Relaxed structures: Pb3ZrTi2O9

Biaxial strain was applied to Pb3ZrTi2O9 in the (001) plane. Positive strain is tensile. The atoms and the rest of the lattice relaxed, so that the only stress is the imposed one.

Pb3ZrTi2O9 (P4mm), relaxed in PBE (VASP):
{"group": "P4mm", "cell": {"a": 3.924, "c": 13.996}, "sites": [["O", "1b", 0.5, 0.5, 0.3378], ["O", "1b", 0.5, 0.5, 0.6611], ["O", "1b", 0.5, 0.5, 0.9824], ["O", "2c", 0, 0.5, 0.1517], ["O", "2c", 0, 0.5, 0.5054], ["O", "2c", 0, 0.5, 0.8262], ["Pb", "1a", 0, 0, 0.0385], ["Pb", "1a", 0, 0, 0.3953], ["Pb", "1a", 0, 0, 0.715], ["Ti", "1b", 0.5, 0.5, 0.5362], ["Ti", "1b", 0.5, 0.5, 0.8576], ["Zr", "1b", 0.5, 0.5, 0.1996]]}

Pb3ZrTi2O9 (P4mm), +0.75% biaxial strain in the (001) plane, relaxed in PBE (VASP):
{"group": "P4mm", "cell": {"a": 3.951, "c": 13.691}, "sites": [["O", "1b", 0.5, 0.5, 0.3404], ["O", "1b", 0.5, 0.5, 0.6625], ["O", "1b", 0.5, 0.5, 0.984], ["O", "2c", 0, 0.5, 0.1524], ["O", "2c", 0, 0.5, 0.5057], ["O", "2c", 0, 0.5, 0.8265], ["Pb", "1a", 0, 0, 0.0369], ["Pb", "1a", 0, 0, 0.3941], ["Pb", "1a", 0, 0, 0.7133], ["Ti", "1b", 0.5, 0.5, 0.5345], ["Ti", "1b", 0.5, 0.5, 0.8562], ["Zr", "1b", 0.5, 0.5, 0.1989]]}

Pb3ZrTi2O9 (P4mm), +1.5% biaxial strain in the (001) plane, relaxed in PBE (VASP):
{"group": "P4mm", "cell": {"a": 3.981, "c": 13.348}, "sites": [["O", "1b", 0.5, 0.5, 0.3432], ["O", "1b", 0.5, 0.5, 0.6642], ["O", "1b", 0.5, 0.5, 0.9862], ["O", "2c", 0, 0.5, 0.1532], ["O", "2c", 0, 0.5, 0.5061], ["O", "2c", 0, 0.5, 0.8272], ["Pb", "1a", 0, 0, 0.0348], ["Pb", "1a", 0, 0, 0.3926], ["Pb", "1a", 0, 0, 0.7115], ["Ti", "1b", 0.5, 0.5, 0.5324], ["Ti", "1b", 0.5, 0.5, 0.8548], ["Zr", "1b", 0.5, 0.5, 0.1976]]}

Pb3ZrTi2O9 (P4mm), +2.25% biaxial strain in the (001) plane, relaxed in PBE (VASP):
{"group": "P4mm", "cell": {"a": 4.01, "c": 13.043}, "sites": [["O", "1b", 0.5, 0.5, 0.3454], ["O", "1b", 0.5, 0.5, 0.6659], ["O", "1b", 0.5, 0.5, 0.9883], ["O", "2c", 0, 0.5, 0.1539], ["O", "2c", 0, 0.5, 0.5066], ["O", "2c", 0, 0.5, 0.828], ["Pb", "1a", 0, 0, 0.0328], ["Pb", "1a", 0, 0, 0.3911], ["Pb", "1a", 0, 0, 0.7099], ["Ti", "1b", 0.5, 0.5, 0.5305], ["Ti", "1b", 0.5, 0.5, 0.8535], ["Zr", "1b", 0.5, 0.5, 0.1958]]}

Pb3ZrTi2O9 (P4mm), +2.25% biaxial strain in the (001) plane, other dimensions held, relaxed in PBE (VASP):
{"group": "P4mm", "cell": {"a": 4.01, "c": 14.03}, "sites": [["O", "1b", 0.5, 0.5, 0.3345], ["O", "1b", 0.5, 0.5, 0.659], ["O", "1b", 0.5, 0.5, 0.9804], ["O", "2c", 0, 0.5, 0.1521], ["O", "2c", 0, 0.5, 0.5051], ["O", "2c", 0, 0.5, 0.826], ["Pb", "1a", 0, 0, 0.0426], ["Pb", "1a", 0, 0, 0.3988], ["Pb", "1a", 0, 0, 0.7186], ["Ti", "1b", 0.5, 0.5, 0.5353], ["Ti", "1b", 0.5, 0.5, 0.8567], ["Zr", "1b", 0.5, 0.5, 0.198]]}
